Relaxed structures: TiSn3S8

A uniaxial stress strained TiSn3S8 along [11-20]. Positive strain is tensile. Indices refer to the conventional cell of the ordered crystal (R-3m). On the cubic axes of the simpler crystal in which Ti and Sn aren't told apart, [11-20] is of the type <110>. The atoms and the rest of the lattice relaxed, so that the only stress is the imposed one.

TiSn3S8 (R-3m), +1% uniaxial strain along [11-20], relaxed in PBEsol (GPAW):
{"group": "C2/m", "cell": {"a": 12.193, "b": 7.387, "c": 7.126, "beta": 123.59}, "sites": [["S", "4i", 0.2404, 0.5, 0.7421], ["S", "4i", 0.248, 0, 0.7492], ["S", "8j", 0.0021, 0.2609, 0.7406], ["Sn", "2b", 0, 0.5, 0], ["Sn", "4f", 0.25, 0.25, 0.5], ["Ti", "2d", 0, 0.5, 0.5]]}

TiSn3S8 (R-3m), +2% uniaxial strain along [11-20], relaxed in PBEsol (GPAW):
{"group": "C2/m", "cell": {"a": 12.152, "b": 7.46, "c": 7.126, "beta": 123.72}, "sites": [["S", "4i", 0.2411, 0.5, 0.7418], ["S", "4i", 0.2471, 0, 0.7472], ["S", "8j", 0.0029, 0.2629, 0.7414], ["Sn", "2b", 0, 0.5, 0], ["Sn", "4f", 0.25, 0.25, 0.5], ["Ti", "2d", 0, 0.5, 0.5]]}

TiSn3S8 (R-3m), +3% uniaxial strain along [11-20], relaxed in PBEsol (GPAW):
{"group": "C2/m", "cell": {"a": 12.11, "b": 7.533, "c": 7.126, "beta": 123.85}, "sites": [["S", "4i", 0.2417, 0.5, 0.7415], ["S", "4i", 0.2461, 0, 0.7452], ["S", "8j", 0.0037, 0.2649, 0.7423], ["Sn", "2b", 0, 0.5, 0], ["Sn", "4f", 0.25, 0.25, 0.5], ["Ti", "2d", 0, 0.5, 0.5]]}

TiSn3S8 (R-3m), +3% uniaxial strain along [11-20], other dimensions held, relaxed in PBEsol (GPAW):
{"group": "C2/m", "cell": {"a": 12.232, "b": 7.533, "c": 7.126, "beta": 123.46}, "sites": [["S", "4i", 0.2393, 0.5, 0.7392], ["S", "4i", 0.2484, 0, 0.7476], ["S", "8j", 0.0014, 0.2648, 0.74], ["Sn", "2b", 0, 0.5, 0], ["Sn", "4f", 0.25, 0.25, 0.5], ["Ti", "2d", 0, 0.5, 0.5]]}
